Relaxed structures from a DFT study of interstitial Ni in HfO2 (P21/c)

They can include metastable forms and reference structures, such as a clean host or a free molecule. Learned potentials proposed many of the starting structures, and made any amorphous part.

A periodic cell (Hf24NiO48, charge +3, net moment 1 μB), relaxed in DD-RSH-CAM:
73
Lattice="5.9776 -5.1817 -5.2301 5.9776 5.1817 -5.2301 3.3847 0 10.4407" pbc="T T T"
O 8.507 0.941 -7.02
Hf 10.21 -0.169 -6.739
Hf 7.316 -2.737 -6.292
Hf 7.343 2.451 -6.279
O 9.021 -1.675 -6.022
O 10.924 1.295 -5.301
O 6.162 -1.205 -5.13
O 11.321 -1.237 -5.118
O 6.238 3.984 -5.088
O 8.032 -3.423 -4.423
O 8.067 1.764 -4.416
Hf 9.743 -2.36 -4.152
Hf 9.762 2.84 -4.129
Hf 11.916 0.169 -3.71
Hf 6.873 0.266 -3.691
O 8.577 -0.845 -3.415
O 5.325 -3.786 -2.703
O 5.303 1.379 -2.718
O 10.405 1.356 -2.674
O 5.773 -1.297 -2.488
O 10.909 -1.298 -2.536
O 5.798 3.896 -2.48
O 2.461 0.908 -1.826
O 7.607 0.907 -1.82
O 12.733 1.043 -1.823
O 7.613 -4.254 -1.739
Hf 9.311 -0.167 -1.575
Hf 4.217 -0.153 -1.531
Hf 14.504 -0.184 -1.492
Hf 6.428 -2.715 -1.077
Hf 6.44 2.41 -1.089
Hf 11.291 2.423 -0.914
O 3.075 -1.663 -0.782
O 8.194 -1.685 -0.784
O 8.163 3.488 -0.767
O 4.867 1.283 -0.112
O 10.589 -1.161 0.027
O 9.893 1.265 -0.035
O 5.374 -1.222 0.132
O 7.168 1.722 0.821
O 12.268 1.802 0.798
Hf 9.19 -2.312 0.895
O 7.229 -3.353 0.971
Hf 8.819 2.858 1.149
Hf 5.967 0.258 1.516
Hf 0.903 0.252 1.562
Hf 11.167 0.271 1.576
O 2.637 -0.818 1.849
O 12.873 -0.799 1.816
O 7.738 -1 1.858
O 7.682 4.374 1.861
O 9.436 -3.694 2.52
O 4.476 1.352 2.495
O 9.56 1.392 2.542
Ni 7.324 -2.597 2.635
O 10.086 -1.249 2.676
O 10.023 3.932 2.742
O 4.966 -1.346 2.752
O 6.81 0.879 3.387
Hf 3.321 -0.166 3.702
Hf 8.564 -0.082 3.714
Hf 5.678 2.41 4.083
O 7.286 -1.772 4.264
O 7.331 3.526 4.416
O 9.114 -3.875 5.126
O 4.074 1.305 5.091
O 9.149 1.324 5.129
O 4.439 -1.214 5.382
O 6.314 1.797 6.015
Hf 8.059 -2.378 6.323
Hf 8.048 2.862 6.332
Hf 5.193 0.25 6.764
O 6.879 -0.816 6.964

A periodic cell (Hf24NiO48, charge +1, net moment 1 μB), relaxed in DD-RSH-CAM:
73
Lattice="5.9776 -5.1817 -5.2301 5.9776 5.1817 -5.2301 3.3847 0 10.4407" pbc="T T T"
O 8.448 0.86 -7.037
Hf 10.141 -0.218 -6.725
Hf 7.265 -2.771 -6.322
Hf 7.287 2.363 -6.329
O 8.996 -1.736 -6.02
O 10.845 1.256 -5.33
O 6.214 -1.263 -5.143
O 11.313 -1.257 -5.112
O 6.167 3.914 -5.093
O 8.062 1.729 -4.454
O 8.018 -3.476 -4.407
Hf 9.793 2.764 -4.151
Hf 9.771 -2.371 -4.144
Hf 6.917 0.212 -3.748
Hf 11.993 0.202 -3.703
Hf 6.7 -4.984 -3.591
O 8.61 -0.868 -3.436
O 5.342 1.328 -2.77
O 5.235 -3.826 -2.688
O 10.426 1.326 -2.736
O 5.846 -1.361 -2.555
O 10.889 -1.344 -2.507
O 5.74 3.848 -2.473
O 7.578 -4.332 -1.803
O 2.546 0.873 -1.798
O 7.609 0.86 -1.837
O 12.723 0.865 -1.822
Hf 4.38 -0.203 -1.652
Hf 9.327 -0.217 -1.533
Hf 14.422 -0.22 -1.536
Hf 6.449 -2.806 -1.072
Hf 6.47 2.383 -1.089
O 3.064 -1.715 -0.839
O 8.164 -1.733 -0.813
O 8.169 3.465 -0.817
O 4.915 1.261 -0.15
O 9.985 1.255 -0.134
Ni 2.548 -0.006 -0.009
O 5.365 -1.262 0.074
O 10.458 -1.262 0.101
O 7.18 -3.465 0.8
O 7.193 1.726 0.785
O 12.279 1.728 0.781
Hf 8.898 -2.382 1.072
Hf 8.903 2.803 1.074
Hf 6.021 0.214 1.503
Hf 11.117 0.21 1.5
O 2.557 -0.88 1.784
O 7.72 -0.872 1.79
O 12.835 -0.866 1.803
O 7.731 4.307 1.81
O 9.578 -3.851 2.504
O 4.428 1.321 2.469
O 9.554 1.338 2.475
O 4.887 -1.337 2.694
O 10.017 -1.333 2.703
O 10.038 3.854 2.728
O 6.734 0.868 3.388
Hf 3.347 -0.203 3.683
Hf 8.451 -0.209 3.67
Hf 5.567 -2.806 4.125
Hf 5.564 2.373 4.124
O 7.286 -1.724 4.397
O 7.273 3.449 4.412
O 9.1 -3.927 5.124
O 3.999 1.246 5.097
O 9.13 1.25 5.08
O 4.49 -1.252 5.33
O 6.297 1.711 6.015
Hf 8.017 -2.382 6.269
Hf 7.996 2.792 6.287
Hf 5.141 0.196 6.744
O 6.888 -0.855 7

A periodic cell (Hf24NiO48, charge +4, net moment 2 μB), relaxed in DD-RSH-CAM:
73
Lattice="5.9776 -5.1817 -5.2301 5.9776 5.1817 -5.2301 3.3847 0 10.4407" pbc="T T T"
O 8.473 0.898 -7.053
Hf 10.112 -0.233 -6.721
Hf 7.292 2.336 -6.337
O 8.975 -1.746 -5.994
O 10.857 1.235 -5.312
O 6.21 -1.26 -5.161
O 11.316 -1.297 -5.128
O 6.316 3.98 -5.119
O 8.056 -3.615 -4.458
O 8.126 1.723 -4.472
Hf 9.814 -2.374 -4.128
Hf 9.857 2.716 -4.125
Hf 11.997 0.141 -3.762
Hf 6.967 0.212 -3.769
Hf 6.609 -4.961 -3.521
O 8.626 -0.911 -3.426
O 5.369 1.325 -2.775
O 5.202 -3.805 -2.658
O 10.512 1.316 -2.701
O 5.9 -1.385 -2.583
O 10.944 -1.317 -2.507
O 5.739 3.843 -2.482
O 7.624 0.849 -1.852
O 7.57 -4.327 -1.812
O 12.817 0.922 -1.812
Hf 4.498 -0.225 -1.719
O 2.535 0.785 -1.657
Hf 9.337 -0.226 -1.522
Hf 6.487 2.37 -1.101
Hf 6.468 -2.793 -1.034
O 8.173 3.468 -0.87
O 8.182 -1.746 -0.791
O 3.062 -1.574 -0.769
O 4.811 1.176 -0.128
O 9.963 1.269 -0.129
Ni 2.575 -0.001 -0.001
O 5.387 -1.294 0.07
O 10.475 -1.251 0.096
O 12.276 1.713 0.732
O 7.143 1.737 0.767
O 7.194 -3.484 0.863
Hf 8.912 -2.368 1.084
Hf 8.873 2.783 1.067
Hf 6.017 0.205 1.52
Hf 11.117 0.215 1.491
O 2.586 -0.79 1.647
O 7.719 -0.859 1.794
O 12.844 -0.862 1.817
O 7.757 4.308 1.837
O 9.621 -3.856 2.52
O 4.43 1.348 2.5
O 9.549 1.34 2.479
O 4.838 -1.311 2.699
O 10.02 -1.318 2.692
O 10.089 3.835 2.712
O 6.739 0.892 3.399
Hf 8.441 -0.187 3.661
Hf 3.351 -0.136 3.699
Hf 8.608 4.916 3.701
Hf 10.619 -2.715 4.108
Hf 5.588 2.4 4.143
Hf 5.483 -2.703 4.173
O 7.268 -1.737 4.367
O 7.317 3.524 4.438
O 9.115 -3.919 5.143
O 4.034 1.254 5.114
O 9.158 1.287 5.081
O 4.473 -1.236 5.331
O 6.324 1.726 6.066
Hf 8.006 -2.395 6.234
Hf 8.012 2.804 6.289
Hf 5.156 0.186 6.733
O 6.904 -0.86 7.012

A periodic cell (Hf24NiO48, charge +2), relaxed in HSE06:
73
Lattice="5.9776 -5.1817 -5.2301 5.9776 5.1817 -5.2301 3.3847 0 10.4407" pbc="T T T"
O 8.445 0.864 -7.03
Hf 10.126 -0.231 -6.71
Hf 7.24 -2.753 -6.333
Hf 7.281 2.364 -6.349
O 8.982 -1.748 -6.018
O 10.836 1.24 -5.313
O 6.223 -1.247 -5.16
O 11.31 -1.286 -5.11
O 6.284 3.982 -5.114
O 8.076 1.741 -4.456
O 8.005 -3.512 -4.408
Hf 9.778 -2.371 -4.124
Hf 9.818 2.746 -4.141
Hf 6.933 0.224 -3.763
Hf 11.993 0.191 -3.698
Hf 6.65 -4.957 -3.538
O 8.614 -0.871 -3.444
O 5.339 1.33 -2.771
O 5.204 -3.813 -2.66
O 10.417 1.317 -2.727
O 5.876 -1.375 -2.583
O 10.902 -1.349 -2.503
O 5.742 3.845 -2.472
O 7.573 -4.34 -1.787
O 2.528 0.837 -1.761
O 7.595 0.846 -1.828
O 12.723 0.857 -1.817
Hf 4.431 -0.231 -1.705
Hf 9.331 -0.221 -1.525
Hf 14.44 -0.206 -1.547
Hf 6.453 2.369 -1.082
Hf 6.45 -2.808 -1.048
O 3.076 -1.677 -0.836
O 8.171 -1.743 -0.817
O 8.157 3.449 -0.849
O 4.798 1.194 -0.13
O 9.97 1.254 -0.131
Ni 2.55 -0.004 -0.007
O 5.382 -1.278 0.065
O 10.473 -1.26 0.098
O 7.179 -3.465 0.815
O 7.146 1.727 0.782
O 12.272 1.737 0.785
Hf 8.901 -2.374 1.075
Hf 8.895 2.798 1.062
Hf 6.003 0.199 1.515
Hf 11.113 0.214 1.492
O 2.576 -0.844 1.748
O 7.72 -0.864 1.784
O 12.849 -0.852 1.795
O 7.737 4.305 1.798
O 9.579 -3.843 2.503
O 4.416 1.322 2.489
O 9.542 1.342 2.471
O 4.887 -1.346 2.695
O 10.026 -1.323 2.695
O 10.05 3.853 2.708
O 6.729 0.869 3.4
Hf 3.358 -0.202 3.693
Hf 8.45 -0.198 3.665
Hf 5.564 -2.814 4.122
Hf 5.571 2.377 4.135
O 7.287 -1.723 4.383
O 7.321 3.448 4.415
O 9.083 -3.91 5.133
O 4.007 1.247 5.106
O 9.133 1.279 5.078
O 4.481 -1.254 5.321
O 6.309 1.727 6.047
Hf 8.015 -2.381 6.246
Hf 8.013 2.806 6.28
Hf 5.131 0.195 6.735
O 6.893 -0.848 6.984

A periodic cell (Hf24NiO48), relaxed in HSE06:
73
Lattice="5.9776 -5.1817 -5.2301 5.9776 5.1817 -5.2301 3.3847 0 10.4407" pbc="T T T"
O 8.442 0.814 -7.043
Hf 10.183 -0.218 -6.765
Hf 7.297 -2.8 -6.335
Hf 7.308 2.358 -6.335
O 9.028 -1.733 -6.035
O 10.866 1.238 -5.361
O 6.219 -1.247 -5.151
O 11.332 -1.256 -5.12
O 6.211 3.92 -5.128
O 8.053 1.729 -4.456
O 7.968 -3.369 -4.369
Hf 9.765 -2.281 -4.117
Hf 6.864 0.237 -3.729
Hf 11.999 0.234 -3.721
O 8.6 -0.804 -3.442
O 10.435 1.361 -2.755
O 5.27 -3.853 -2.736
O 5.297 1.33 -2.735
O 5.805 -1.351 -2.565
O 10.903 -1.292 -2.51
O 5.772 3.843 -2.501
O 7.616 -4.351 -1.842
O 2.496 0.865 -1.824
O 7.6 0.876 -1.825
O 12.739 0.879 -1.836
Hf 4.22 -0.261 -1.57
Hf 14.448 -0.222 -1.555
Hf 9.329 -0.19 -1.54
Hf 6.464 -2.809 -1.129
Hf 6.428 2.362 -1.087
O 3.115 -1.86 -0.931
O 8.206 -1.75 -0.863
O 8.14 3.452 -0.817
O 4.817 1.232 -0.109
O 9.978 1.257 -0.136
O 5.503 -1.331 0.037
O 10.475 -1.258 0.095
O 7.213 -3.488 0.76
Ni 3.389 0.336 0.803
O 7.157 1.706 0.782
O 12.29 1.718 0.782
Hf 3.833 -2.353 1.007
Hf 8.901 -2.382 1.056
Hf 8.882 2.79 1.072
Hf 0.811 0.207 1.534
Hf 5.979 0.174 1.515
Hf 11.123 0.205 1.498
O 2.522 -0.969 1.809
O 7.721 -0.893 1.789
O 12.842 -0.873 1.776
O 7.723 4.297 1.797
O 9.549 -3.851 2.476
O 9.544 1.324 2.472
O 4.449 1.406 2.534
O 4.916 -1.326 2.733
O 10.036 -1.346 2.694
O 10.036 3.839 2.706
O 6.745 0.865 3.394
Hf 3.35 -0.23 3.714
Hf 8.462 -0.22 3.668
Hf 5.572 -2.813 4.121
Hf 5.575 2.383 4.128
O 7.287 -1.723 4.398
O 7.295 3.457 4.4
O 9.113 -3.928 5.083
O 4.01 1.235 5.106
O 9.11 1.255 5.089
O 4.472 -1.269 5.33
O 6.309 1.722 6.012
Hf 8.037 -2.372 6.272
Hf 8.028 2.797 6.29
Hf 5.133 0.21 6.737
O 6.856 -0.868 6.985

A periodic cell (Hf24NiO48, charge +2, net moment 2 μB), relaxed in DD-RSH-CAM:
73
Lattice="5.9776 -5.1817 -5.2301 5.9776 5.1817 -5.2301 3.3847 0 10.4407" pbc="T T T"
O 8.453 0.893 -7.034
Hf 10.122 -0.218 -6.713
Hf 7.242 -2.755 -6.326
Hf 7.261 2.369 -6.33
O 8.983 -1.744 -6.015
O 10.839 1.264 -5.326
O 6.221 -1.272 -5.148
O 11.308 -1.261 -5.111
O 6.168 3.925 -5.091
O 8.062 -3.587 -4.463
O 8.076 1.736 -4.46
Hf 9.796 -2.377 -4.144
Hf 9.816 2.748 -4.147
Hf 6.936 0.211 -3.76
Hf 12.002 0.196 -3.698
Hf 6.638 -4.986 -3.579
O 8.605 -0.901 -3.44
O 5.351 1.325 -2.773
O 5.219 -3.818 -2.675
O 10.428 1.317 -2.736
O 5.863 -1.369 -2.566
O 10.895 -1.349 -2.508
O 5.73 3.851 -2.47
O 7.572 -4.332 -1.83
O 7.611 0.85 -1.846
O 12.727 0.868 -1.822
Hf 4.444 -0.202 -1.663
O 2.533 0.799 -1.679
Hf 9.333 -0.223 -1.531
Hf 14.418 -0.22 -1.536
Hf 6.462 -2.81 -1.061
Hf 6.479 2.382 -1.095
O 8.181 3.466 -0.859
O 8.17 -1.738 -0.81
O 3.02 -1.604 -0.783
O 4.915 1.25 -0.153
O 9.984 1.256 -0.135
Ni 2.55 -0.005 -0.008
O 5.367 -1.265 0.059
O 10.459 -1.263 0.102
O 7.186 -3.474 0.797
O 7.192 1.731 0.776
O 12.273 1.734 0.779
Hf 8.9 -2.383 1.074
Hf 8.904 2.801 1.065
Hf 6.025 0.214 1.501
Hf 11.11 0.218 1.498
O 2.569 -0.807 1.665
O 7.715 -0.876 1.791
O 12.834 -0.854 1.811
O 7.738 4.306 1.807
O 9.605 -3.847 2.512
O 4.431 1.321 2.47
O 9.548 1.343 2.476
O 4.86 -1.341 2.687
O 10.017 -1.324 2.702
O 10.035 3.854 2.727
O 6.727 0.867 3.391
Hf 3.354 -0.176 3.677
Hf 8.442 -0.202 3.666
Hf 5.565 -2.805 4.124
Hf 5.563 2.375 4.133
O 7.282 -1.716 4.4
O 7.275 3.443 4.421
O 9.097 -3.924 5.14
O 3.999 1.24 5.097
O 9.135 1.253 5.079
O 4.49 -1.247 5.33
O 6.283 1.711 6.058
Hf 8.004 -2.378 6.26
Hf 7.987 2.792 6.292
Hf 5.134 0.17 6.751
O 6.896 -0.853 7.025

A periodic cell (Hf24NiO48), relaxed in DD-RSH-CAM:
73
Lattice="5.9776 -5.1817 -5.2301 5.9776 5.1817 -5.2301 3.3847 0 10.4407" pbc="T T T"
O 8.444 0.819 -7.053
Hf 10.175 -0.213 -6.757
Hf 7.301 -2.799 -6.332
Hf 7.308 2.356 -6.333
O 9.019 -1.722 -6.015
O 10.881 1.235 -5.367
O 11.322 -1.262 -5.113
O 6.21 -1.249 -5.149
O 6.199 3.921 -5.122
O 8.053 1.731 -4.463
O 7.988 -3.399 -4.38
Hf 9.762 -2.268 -4.11
Hf 6.769 -4.972 -3.693
Hf 6.864 0.241 -3.731
Hf 11.998 0.237 -3.721
O 8.592 -0.809 -3.431
O 10.446 1.367 -2.757
O 5.274 -3.854 -2.741
O 5.307 1.332 -2.734
O 5.801 -1.352 -2.569
O 10.893 -1.283 -2.506
O 5.76 3.85 -2.498
O 7.62 -4.348 -1.857
O 2.5 0.861 -1.819
O 7.605 0.885 -1.836
O 12.745 0.89 -1.849
Hf 4.227 -0.274 -1.57
Hf 14.442 -0.221 -1.556
Hf 9.328 -0.183 -1.539
Hf 6.473 -2.81 -1.131
Hf 6.43 2.366 -1.086
O 3.113 -1.865 -0.936
O 8.209 -1.744 -0.855
O 8.133 3.459 -0.813
O 4.811 1.236 -0.106
O 9.984 1.258 -0.137
O 5.53 -1.349 0.026
O 10.469 -1.259 0.099
O 7.227 -3.501 0.746
Ni 3.434 0.311 0.796
O 7.156 1.698 0.765
O 12.295 1.706 0.77
Hf 3.838 -2.34 0.996
Hf 8.902 -2.383 1.058
Hf 8.873 2.787 1.074
Hf 5.974 0.168 1.518
Hf 11.124 0.201 1.5
O 2.521 -0.929 1.791
O 7.716 -0.906 1.798
O 12.836 -0.884 1.792
O 7.713 4.288 1.808
O 9.561 -3.854 2.478
O 9.55 1.322 2.468
O 4.45 1.414 2.532
O 4.905 -1.32 2.743
O 10.029 -1.347 2.7
O 10.022 3.839 2.712
O 6.748 0.872 3.385
Hf 3.347 -0.225 3.723
Hf 8.455 -0.217 3.662
Hf 5.572 -2.809 4.122
Hf 5.576 2.383 4.128
O 7.28 -1.715 4.407
O 7.287 3.466 4.412
O 9.12 -3.925 5.084
O 4.019 1.235 5.103
O 9.114 1.256 5.087
O 4.456 -1.273 5.338
O 6.311 1.712 6.004
Hf 8.03 -2.368 6.269
Hf 8.02 2.791 6.288
Hf 5.136 0.205 6.741
O 6.851 -0.877 6.994

A periodic cell (Hf24NiO48, charge +3, atomic moments summing to 1 μB), relaxed in r2SCAN:
73
Lattice="5.9776 -5.1817 -5.2301 5.9776 5.1817 -5.2301 3.3847 0 10.4407" pbc="T T T"
O 8.441 0.928 -7.036
Hf 10.107 -0.182 -6.724
O 8.974 -1.719 -6.042
O 10.829 1.294 -5.33
O 6.224 -1.2 -5.17
O 6.352 4.071 -5.164
O 11.311 -1.233 -5.133
O 8.037 -3.565 -4.476
O 8.079 1.785 -4.473
Hf 9.812 -2.328 -4.153
Hf 9.828 2.767 -4.149
Hf 6.942 0.267 -3.771
Hf 12.001 0.238 -3.715
Hf 6.6 -4.898 -3.537
O 8.605 -0.866 -3.466
O 5.339 1.378 -2.775
O 5.183 -3.749 -2.666
O 10.417 1.355 -2.744
O 5.877 -1.324 -2.585
O 10.919 -1.307 -2.522
O 5.736 3.894 -2.499
O 7.578 -4.281 -1.832
O 7.606 0.887 -1.849
O 12.721 0.905 -1.827
Hf 4.46 -0.168 -1.696
O 2.503 0.829 -1.683
Hf 14.436 -0.144 -1.576
Hf 9.336 -0.184 -1.545
Hf 6.456 -2.756 -1.06
Hf 6.477 2.424 -1.109
O 8.17 3.507 -0.906
O 8.174 -1.694 -0.827
O 3.034 -1.576 -0.824
O 9.963 1.301 -0.15
O 4.828 1.253 -0.145
Ni 2.454 -0.011 -0.037
O 5.374 -1.232 0.051
O 10.482 -1.209 0.083
O 7.185 -3.419 0.798
O 7.149 1.786 0.765
O 12.252 1.805 0.78
Hf 8.894 2.844 1.038
Hf 8.901 -2.32 1.059
Hf 6.008 0.252 1.501
Hf 11.106 0.273 1.477
O 2.564 -0.774 1.645
O 7.712 -0.816 1.772
O 12.849 -0.783 1.777
O 7.743 4.361 1.774
O 9.593 -3.796 2.494
O 4.413 1.374 2.471
O 9.523 1.391 2.457
O 4.861 -1.295 2.674
O 10.019 -1.269 2.679
O 10.051 3.892 2.677
O 6.717 0.919 3.399
Hf 3.373 -0.123 3.679
Hf 8.434 -0.146 3.652
Hf 5.559 -2.765 4.108
Hf 10.595 -2.681 4.092
Hf 5.577 2.437 4.128
Hf 10.627 2.398 4.072
O 7.273 -1.666 4.374
O 7.353 3.487 4.415
O 9.061 -3.844 5.128
O 4.014 1.297 5.088
O 9.12 1.336 5.074
O 4.48 -1.196 5.299
O 6.289 1.79 6.093
Hf 7.993 -2.317 6.24
Hf 7.982 2.838 6.286
Hf 5.114 0.212 6.716
O 6.89 -0.779 6.998
